Relaxed structures: SnSi5C3Ge3

A uniaxial stress strained SnSi5C3Ge3 along [0001]. Positive strain is tensile. Indices refer to the conventional cell of the ordered crystal (P3m1). The atoms and the rest of the lattice relaxed, so that the only stress is the imposed one.

SnSi5C3Ge3 (P3m1), relaxed in PBE (VASP):
{"group": "P3m1", "cell": {"a": 3.584, "c": 18.033}, "sites": [["C", "1a", 0, 0, 0.7749], ["C", "1c", "2/3", "1/3", 0.2869], ["C", "1c", "2/3", "1/3", 0.6391], ["Ge", "1a", 0, 0, 0.1247], ["Ge", "1a", 0, 0, 0.4768], ["Ge", "1c", "2/3", "1/3", 0.9372], ["Si", "1a", 0, 0, 0.6692], ["Si", "1a", 0, 0, 0.993], ["Si", "1c", "2/3", "1/3", 0.1821], ["Si", "1c", "2/3", "1/3", 0.5329], ["Si", "1c", "2/3", "1/3", 0.8031], ["Sn", "1a", 0, 0, 0.3302]]}

SnSi5C3Ge3 (P3m1), -1% uniaxial strain along [0001], relaxed in PBE (VASP):
{"group": "P3m1", "cell": {"a": 3.591, "c": 17.852}, "sites": [["C", "1a", 0, 0, 0.7753], ["C", "1c", "2/3", "1/3", 0.2873], ["C", "1c", "2/3", "1/3", 0.6395], ["Ge", "1a", 0, 0, 0.1247], ["Ge", "1a", 0, 0, 0.4768], ["Ge", "1c", "2/3", "1/3", 0.9373], ["Si", "1a", 0, 0, 0.6691], ["Si", "1a", 0, 0, 0.9926], ["Si", "1c", "2/3", "1/3", 0.1817], ["Si", "1c", "2/3", "1/3", 0.5326], ["Si", "1c", "2/3", "1/3", 0.8029], ["Sn", "1a", 0, 0, 0.3301]]}

SnSi5C3Ge3 (P3m1), -0.5% uniaxial strain along [0001], relaxed in PBE (VASP):
{"group": "P3m1", "cell": {"a": 3.587, "c": 17.942}, "sites": [["C", "1a", 0, 0, 0.7751], ["C", "1c", "2/3", "1/3", 0.2871], ["C", "1c", "2/3", "1/3", 0.6393], ["Ge", "1a", 0, 0, 0.1247], ["Ge", "1a", 0, 0, 0.4768], ["Ge", "1c", "2/3", "1/3", 0.9373], ["Si", "1a", 0, 0, 0.6692], ["Si", "1a", 0, 0, 0.9928], ["Si", "1c", "2/3", "1/3", 0.1819], ["Si", "1c", "2/3", "1/3", 0.5327], ["Si", "1c", "2/3", "1/3", 0.803], ["Sn", "1a", 0, 0, 0.3302]]}

SnSi5C3Ge3 (P3m1), +0.5% uniaxial strain along [0001], relaxed in PBE (VASP):
{"group": "P3m1", "cell": {"a": 3.581, "c": 18.122}, "sites": [["C", "1a", 0, 0, 0.7747], ["C", "1c", "2/3", "1/3", 0.2868], ["C", "1c", "2/3", "1/3", 0.639], ["Ge", "1a", 0, 0, 0.1247], ["Ge", "1a", 0, 0, 0.4767], ["Ge", "1c", "2/3", "1/3", 0.9372], ["Si", "1a", 0, 0, 0.6693], ["Si", "1a", 0, 0, 0.9932], ["Si", "1c", "2/3", "1/3", 0.1822], ["Si", "1c", "2/3", "1/3", 0.533], ["Si", "1c", "2/3", "1/3", 0.8032], ["Sn", "1a", 0, 0, 0.3302]]}

SnSi5C3Ge3 (P3m1), +1% uniaxial strain along [0001], relaxed in PBE (VASP):
{"group": "P3m1", "cell": {"a": 3.578, "c": 18.212}, "sites": [["C", "1a", 0, 0, 0.7745], ["C", "1c", "2/3", "1/3", 0.2866], ["C", "1c", "2/3", "1/3", 0.6388], ["Ge", "1a", 0, 0, 0.1247], ["Ge", "1a", 0, 0, 0.4767], ["Ge", "1c", "2/3", "1/3", 0.9372], ["Si", "1a", 0, 0, 0.6693], ["Si", "1a", 0, 0, 0.9933], ["Si", "1c", "2/3", "1/3", 0.1824], ["Si", "1c", "2/3", "1/3", 0.5331], ["Si", "1c", "2/3", "1/3", 0.8033], ["Sn", "1a", 0, 0, 0.3302]]}

SnSi5C3Ge3 (P3m1), +1% uniaxial strain along [0001], other dimensions held, relaxed in PBE (VASP):
{"group": "P3m1", "cell": {"a": 3.584, "c": 18.212}, "sites": [["C", "1a", 0, 0, 0.7745], ["C", "1c", "2/3", "1/3", 0.2866], ["C", "1c", "2/3", "1/3", 0.6388], ["Ge", "1a", 0, 0, 0.1247], ["Ge", "1a", 0, 0, 0.4768], ["Ge", "1c", "2/3", "1/3", 0.9373], ["Si", "1a", 0, 0, 0.6693], ["Si", "1a", 0, 0, 0.9933], ["Si", "1c", "2/3", "1/3", 0.1823], ["Si", "1c", "2/3", "1/3", 0.5331], ["Si", "1c", "2/3", "1/3", 0.8033], ["Sn", "1a", 0, 0, 0.3301]]}
